Relaxed structures: Pd14SnSb

One point defect at a time was put into Pd14SnSb: Pd vacancy (site 3 of 5); Sn-on-Pd antisite (site 4 of 5). The perfect cell has 32 atoms. Its lattice was held, and the atoms relaxed.

Pd14SnSb (P4/mmm), relaxed in r2SCAN (VASP):
{"group": "P4/mmm", "cell": {"a": 5.727, "c": 7.588}, "sites": [["Pd", "1a", 0, 0, 0], ["Pd", "1c", 0.5, 0.5, 0], ["Pd", "2e", 0, 0.5, 0.5], ["Pd", "2f", 0, 0.5, 0], ["Pd", "8r", 0.2504, 0.2504, 0.2501], ["Sb", "1d", 0.5, 0.5, 0.5], ["Sn", "1b", 0, 0, 0.5]]}

Pd14SnSb (P4/mmm), relaxed in PBEsol (VASP):
{"group": "P4/mmm", "cell": {"a": 5.65, "c": 7.584}, "sites": [["Pd", "1a", 0, 0, 0], ["Pd", "1c", 0.5, 0.5, 0], ["Pd", "2e", 0, 0.5, 0.5], ["Pd", "2f", 0, 0.5, 0], ["Pd", "8r", 0.2504, 0.2504, 0.2488], ["Sb", "1d", 0.5, 0.5, 0.5], ["Sn", "1b", 0, 0, 0.5]]}

Pd14SnSb (P4/mmm), relaxed in SOGGA11 (VASP):
{"group": "P4/mmm", "cell": {"a": 5.748, "c": 7.703}, "sites": [["Pd", "1a", 0, 0, 0], ["Pd", "1c", 0.5, 0.5, 0], ["Pd", "2e", 0, 0.5, 0.5], ["Pd", "2f", 0, 0.5, 0], ["Pd", "8r", 0.2505, 0.2505, 0.25], ["Sb", "1d", 0.5, 0.5, 0.5], ["Sn", "1b", 0, 0, 0.5]]}

A neutral Pd vacancy (site 3 of 5) in Pd14SnSb (P4/mmm), 32-atom cell, relaxed in r2SCAN (VASP):
{"group": "Fmmm", "cell": {"a": 11.453, "b": 11.453, "c": 15.177}, "sites": [["Pd", "4b", 0, 0, 0.5], ["Pd", "8c", 0, 0.25, 0.25], ["Pd", "8d", 0.25, 0, 0.25], ["Pd", "8e", 0.25, 0.25, 0], ["Pd", "8f", 0.25, 0.25, 0.25], ["Pd", "8i", 0, 0, 0.2497], ["Pd", "32p", 0.1222, 0.1227, 0.1214], ["Pd", "32p", 0.1253, 0.1258, 0.3751], ["Sb", "8h", 0, 0.2477, 0], ["Sn", "8g", 0.2482, 0, 0]]}

A neutral Pd vacancy (site 3 of 5) in Pd14SnSb (P4/mmm), 32-atom cell, relaxed in PBEsol (VASP):
{"group": "Fmmm", "cell": {"a": 11.3, "b": 11.3, "c": 15.168}, "sites": [["Pd", "4b", 0, 0, 0.5], ["Pd", "8c", 0, 0.25, 0.25], ["Pd", "8d", 0.25, 0, 0.25], ["Pd", "8e", 0.25, 0.25, 0], ["Pd", "8f", 0.25, 0.25, 0.25], ["Pd", "8i", 0, 0, 0.25], ["Pd", "32p", 0.1225, 0.123, 0.1227], ["Pd", "32p", 0.1253, 0.1258, 0.3747], ["Sb", "8h", 0, 0.2467, 0], ["Sn", "8g", 0.2472, 0, 0]]}

A neutral Pd vacancy (site 3 of 5) in Pd14SnSb (P4/mmm), 32-atom cell, relaxed in SOGGA11 (VASP):
{"group": "Fmmm", "cell": {"a": 11.496, "b": 11.496, "c": 15.406}, "sites": [["Pd", "4b", 0, 0, 0.5], ["Pd", "8c", 0, 0.25, 0.25], ["Pd", "8d", 0.25, 0, 0.25], ["Pd", "8e", 0.25, 0.25, 0], ["Pd", "8f", 0.25, 0.25, 0.25], ["Pd", "8i", 0, 0, 0.2494], ["Pd", "32p", 0.1221, 0.1228, 0.1212], ["Pd", "32p", 0.1253, 0.1258, 0.375], ["Sb", "8h", 0, 0.2476, 0], ["Sn", "8g", 0.2477, 0, 0]]}

A neutral Sn-on-Pd antisite (site 4 of 5) in Pd14SnSb (P4/mmm), 32-atom cell, relaxed in r2SCAN (VASP):
{"group": "Fmmm", "cell": {"a": 11.453, "b": 11.453, "c": 15.177}, "sites": [["Pd", "4b", 0, 0, 0.5], ["Pd", "8e", 0.25, 0.25, 0], ["Pd", "8f", 0.25, 0.25, 0.25], ["Pd", "8g", 0.2477, 0, 0.5], ["Pd", "8h", 0, 0.2477, 0.5], ["Pd", "8i", 0, 0, 0.2496], ["Pd", "32p", 0.1243, 0.1247, 0.3747], ["Pd", "32p", 0.1254, 0.1259, 0.1247], ["Sb", "8c", 0, 0.25, 0.25], ["Sn", "4a", 0, 0, 0], ["Sn", "8d", 0.25, 0, 0.25]]}

A neutral Sn-on-Pd antisite (site 4 of 5) in Pd14SnSb (P4/mmm), 32-atom cell, relaxed in PBEsol (VASP):
{"group": "Fmmm", "cell": {"a": 11.3, "b": 11.3, "c": 15.168}, "sites": [["Pd", "4b", 0, 0, 0.5], ["Pd", "8e", 0.25, 0.25, 0], ["Pd", "8f", 0.25, 0.25, 0.25], ["Pd", "8g", 0.2475, 0, 0.5], ["Pd", "8h", 0, 0.2476, 0.5], ["Pd", "8i", 0, 0, 0.2495], ["Pd", "32p", 0.1243, 0.1247, 0.3753], ["Pd", "32p", 0.1257, 0.1261, 0.1244], ["Sb", "8c", 0, 0.25, 0.25], ["Sn", "4a", 0, 0, 0], ["Sn", "8d", 0.25, 0, 0.25]]}

A neutral Sn-on-Pd antisite (site 4 of 5) in Pd14SnSb (P4/mmm), 32-atom cell, relaxed in SOGGA11 (VASP):
{"group": "Fmmm", "cell": {"a": 11.496, "b": 11.496, "c": 15.406}, "sites": [["Pd", "4b", 0, 0, 0.5], ["Pd", "8e", 0.25, 0.25, 0], ["Pd", "8f", 0.25, 0.25, 0.25], ["Pd", "8g", 0.2475, 0, 0.5], ["Pd", "8h", 0, 0.2476, 0.5], ["Pd", "8i", 0, 0, 0.2494], ["Pd", "32p", 0.1242, 0.1247, 0.3748], ["Pd", "32p", 0.1256, 0.1262, 0.1246], ["Sb", "8c", 0, 0.25, 0.25], ["Sn", "4a", 0, 0, 0], ["Sn", "8d", 0.25, 0, 0.25]]}
